Relaxed structures: Nb2W4Mo3

In Nb2W4Mo3, every W atom was replaced by Ti, Cr or Ta. Each began in the structure of Nb2W4Mo3, and the atoms and the lattice relaxed within its symmetry.

Nb2W4Mo3 (P-3m1), relaxed in PBEsol (VASP):
{"group": "P-3m1", "cell": {"a": 4.479, "c": 8.25}, "sites": [["Mo", "1a", 0, 0, 0], ["Mo", "2d", "1/3", "2/3", 0.557], ["Nb", "2d", "1/3", "2/3", 0.2228], ["W", "2c", 0, 0, 0.3357], ["W", "2d", "1/3", "2/3", 0.8879]]}

Nb2Cr4Mo3 (P-3m1), relaxed in PBEsol (VASP):
{"group": "P-3m1", "cell": {"a": 4.279, "c": 7.943}, "sites": [["Cr", "2c", 0, 0, 0.3386], ["Cr", "2d", "1/3", "2/3", 0.8879], ["Mo", "1a", 0, 0, 0], ["Mo", "2d", "1/3", "2/3", 0.5624], ["Nb", "2d", "1/3", "2/3", 0.2163]]}

Nb2Ta4Mo3 (P-3m1), relaxed in PBEsol (VASP):
{"group": "P-3m1", "cell": {"a": 4.575, "c": 8.288}, "sites": [["Mo", "1a", 0, 0, 0], ["Mo", "2d", "1/3", "2/3", 0.5507], ["Nb", "2d", "1/3", "2/3", 0.2271], ["Ta", "2c", 0, 0, 0.3318], ["Ta", "2d", "1/3", "2/3", 0.8884]]}

Nb2Ta4Mo3 (P-3m1), held on the lattice of Nb2W4Mo3, relaxed in r2SCAN (VASP):
{"group": "P-3m1", "cell": {"a": 4.512, "c": 8.295}, "sites": [["Mo", "1a", 0, 0, 0], ["Mo", "2d", "1/3", "2/3", 0.5506], ["Nb", "2d", "1/3", "2/3", 0.2267], ["Ta", "2c", 0, 0, 0.332], ["Ta", "2d", "1/3", "2/3", 0.8885]]}

Nb2Ta4Mo3 (P-3m1), held on the lattice of Nb2W4Mo3, relaxed in PBEsol (VASP):
{"group": "P-3m1", "cell": {"a": 4.479, "c": 8.25}, "sites": [["Mo", "1a", 0, 0, 0], ["Mo", "2d", "1/3", "2/3", 0.5508], ["Nb", "2d", "1/3", "2/3", 0.2263], ["Ta", "2c", 0, 0, 0.3325], ["Ta", "2d", "1/3", "2/3", 0.8885]]}
